Relaxed structures: MgZn2HgTe4

In MgZn2HgTe4, every Te atom was replaced by S or Se. Each began in the structure of MgZn2HgTe4, and the atoms and the lattice relaxed within its symmetry.

MgZn2HgTe4 (I-4), relaxed in HSE06 (VASP):
{"group": "I-4", "cell": {"a": 6.343, "c": 12.571}, "sites": [["Hg", "2c", 0, 0.5, 0.25], ["Mg", "2a", 0, 0, 0], ["Te", "8g", 0.2299, 0.7466, 0.6234], ["Zn", "2b", 0, 0, 0.5], ["Zn", "2d", 0, 0.5, 0.75]]}

MgZn2HgS4 (I-4), relaxed in PBEsol (GPAW):
{"group": "I-4", "cell": {"a": 5.593, "c": 10.974}, "sites": [["Hg", "2c", 0, 0.5, 0.25], ["Mg", "2a", 0, 0, 0], ["S", "8g", 0.2236, 0.7418, 0.6212], ["Zn", "2b", 0, 0, 0.5], ["Zn", "2d", 0, 0.5, 0.75]]}

MgZn2HgS4 (I-4), relaxed in r2SCAN (VASP):
{"group": "I-4", "cell": {"a": 5.617, "c": 11.034}, "sites": [["Hg", "2c", 0, 0.5, 0.25], ["Mg", "2a", 0, 0, 0], ["S", "8g", 0.2247, 0.7402, 0.6205], ["Zn", "2b", 0, 0, 0.5], ["Zn", "2d", 0, 0.5, 0.75]]}

MgZn2HgSe4 (I-4), relaxed in PBEsol (GPAW):
{"group": "I-4", "cell": {"a": 5.864, "c": 11.536}, "sites": [["Hg", "2c", 0, 0.5, 0.25], ["Mg", "2a", 0, 0, 0], ["Se", "8g", 0.2249, 0.7432, 0.6218], ["Zn", "2b", 0, 0, 0.5], ["Zn", "2d", 0, 0.5, 0.75]]}

MgZn2HgSe4 (I-4), relaxed in r2SCAN (VASP):
{"group": "I-4", "cell": {"a": 5.888, "c": 11.605}, "sites": [["Hg", "2c", 0, 0.5, 0.25], ["Mg", "2a", 0, 0, 0], ["Se", "8g", 0.226, 0.7416, 0.6212], ["Zn", "2b", 0, 0, 0.5], ["Zn", "2d", 0, 0.5, 0.75]]}
